Relaxed structures: GaAl3N4

The Al and Ga atoms of GaAl3N4 were arranged in different patterns on the sites that they share. All patterns used one cell of 16 atoms with 8 of these sites, and the atoms and the lattice relaxed.

GaAl3N4 (Pmc21), Pmc21 order with 42% unlike pairs, relaxed in PBE (VASP):
{"group": "Pmc2_1", "cell": {"a": 3.15, "b": 10.907, "c": 5.082}, "sites": [["Al", "2a", 0, 0.0815, 0.0006], ["Al", "2a", 0, 0.4154, 0.4993], ["Al", "2b", 0.5, 0.1652, 0.5008], ["Ga", "2b", 0.5, 0.3326, 0.9987], ["N", "2a", 0, 0.0839, 0.6225], ["N", "2a", 0, 0.421, 0.1255], ["N", "2b", 0.5, 0.1614, 0.1233], ["N", "2b", 0.5, 0.3319, 0.6094]]}

GaAl3N4 (Pm), Pm order with 42% unlike pairs, relaxed in PBE (VASP):
{"group": "Pm", "cell": {"a": 5.082, "b": 3.15, "c": 5.453, "beta": 90.04}, "sites": [["Al", "1a", 0.4889, 0, 0.1645], ["Al", "1a", 0.9894, 0, 0.8323], ["Al", "1b", 0.9897, 0.5, 0.3286], ["Ga", "1b", 0.4881, 0.5, 0.6634], ["N", "1a", 0.1117, 0, 0.1644], ["N", "1a", 0.6147, 0, 0.8386], ["N", "1b", 0.0986, 0.5, 0.6635], ["N", "1b", 0.6125, 0.5, 0.3223]]}

GaAl3N4 (Pmc21), Pmc21 order with 33% unlike pairs, relaxed in PBE (VASP):
{"group": "Pmc2_1", "cell": {"a": 3.151, "b": 10.906, "c": 5.081}, "sites": [["Al", "2a", 0, 0.417, 0.4906], ["Al", "2b", 0.5, 0.17, 0.4885], ["Al", "2b", 0.5, 0.3362, 0.9899], ["Ga", "2a", 0, 0.0845, 0.9874], ["N", "2a", 0, 0.088, 0.6], ["N", "2a", 0, 0.4176, 0.1113], ["N", "2b", 0.5, 0.1724, 0.1145], ["N", "2b", 0.5, 0.3352, 0.6115]]}

GaAl3N4 (Pm), Pm order with 33% unlike pairs, relaxed in PBE (VASP):
{"group": "Pm", "cell": {"a": 5.082, "b": 3.15, "c": 10.909, "beta": 90.03}, "sites": [["Al", "1a", 0.0099, 0, 0.4127], ["Al", "1a", 0.5101, 0, 0.0837], ["Al", "1a", 0.5108, 0, 0.5802], ["Al", "1b", 0.01, 0.5, 0.1674], ["Al", "1b", 0.5093, 0.5, 0.3319], ["Al", "1b", 0.5115, 0.5, 0.832], ["Ga", "1a", 0.0132, 0, 0.9179], ["Ga", "1b", 0.0127, 0.5, 0.663], ["N", "1a", 0.3883, 0, 0.4143], ["N", "1a", 0.4016, 0, 0.9162], ["N", "1a", 0.8852, 0, 0.5757], ["N", "1a", 0.8873, 0, 0.0882], ["N", "1b", 0.3883, 0.5, 0.1657], ["N", "1b", 0.4012, 0.5, 0.6648], ["N", "1b", 0.8849, 0.5, 0.8318], ["N", "1b", 0.8884, 0.5, 0.332]]}
